Relaxed structures: HfWCN

Films of HfWCN with (11-20) faces were cut to different thicknesses. Each has the bulk's composition, and bare surfaces. The in-plane lattice was held at the bulk's, and all atoms relaxed.

The (11-20) surface of HfWCN (P3m1), 4.5 Å film, relaxed in PBEsol (VASP):
12
Lattice="5.7584 0 0 0 5.1445 0 0 0 15.9702" pbc="T T F"
Hf 1.445 4.411 6.471
N 2.941 0.706 6.689
C 5.67 0.763 6.66
W 4.329 4.401 6.677
Hf 1.451 1.687 7.985
W 4.345 1.769 7.985
N 2.903 3.405 7.985
C 5.721 3.443 7.985
N 2.941 0.706 9.281
C 5.67 0.763 9.31
W 4.329 4.401 9.293
Hf 1.445 4.411 9.499

The (11-20) surface of HfWCN (P3m1), 5.9 Å film, relaxed in PBEsol (VASP):
16
Lattice="5.7584 0 0 0 5.1445 0 0 0 17.4553" pbc="T T F"
Hf 1.46 4.407 6.441
N 2.918 0.699 6.733
C 5.693 0.737 6.662
W 4.334 4.434 6.71
Hf 1.438 1.72 7.947
W 4.331 1.718 7.994
N 2.938 3.418 7.957
C 5.682 3.445 7.959
N 2.938 0.846 9.498
C 5.682 0.873 9.496
Hf 1.438 4.292 9.509
W 4.331 4.29 9.461
W 4.334 1.862 10.745
N 2.918 3.272 10.722
C 5.693 3.309 10.793
Hf 1.46 1.835 11.015

The (11-20) surface of HfWCN (P3m1), 7.4 Å film, relaxed in PBEsol (VASP):
20
Lattice="5.7584 0 0 0 5.1445 0 0 0 18.9404" pbc="T T F"
Hf 1.456 4.421 6.441
N 2.939 0.695 6.735
C 5.67 0.737 6.659
W 4.336 4.411 6.689
Hf 1.441 1.705 7.922
C 5.683 3.438 7.947
W 4.334 1.733 8.013
N 2.941 3.421 7.981
N 2.953 0.876 9.47
C 5.667 0.882 9.47
Hf 1.436 4.284 9.47
W 4.325 4.283 9.47
W 4.334 1.733 10.927
Hf 1.441 1.705 11.018
N 2.941 3.421 10.959
C 5.683 3.438 10.993
N 2.939 0.695 12.205
C 5.67 0.737 12.281
W 4.336 4.411 12.251
Hf 1.456 4.421 12.499

The (11-20) surface of HfWCN (P3m1), 8.9 Å film, relaxed in PBEsol (VASP):
24
Lattice="5.7584 0 0 0 5.1445 0 0 0 20.4255" pbc="T T F"
Hf 1.449 4.416 6.422
N 2.933 0.686 6.738
C 5.668 0.73 6.652
W 4.332 4.407 6.69
Hf 1.441 1.713 7.895
W 4.34 1.724 8.016
N 2.957 3.422 8.002
C 5.673 3.439 7.955
N 2.956 0.871 9.481
C 5.667 0.879 9.457
Hf 1.44 4.283 9.451
W 4.331 4.297 9.489
W 4.331 1.725 10.937
N 2.956 3.443 10.945
Hf 1.44 1.711 10.974
C 5.667 3.451 10.969
N 2.957 0.849 12.424
W 4.34 4.297 12.41
C 5.673 0.867 12.471
Hf 1.441 4.285 12.531
W 4.332 1.835 13.736
N 2.933 3.258 13.688
C 5.668 3.302 13.773
Hf 1.449 1.844 14.004
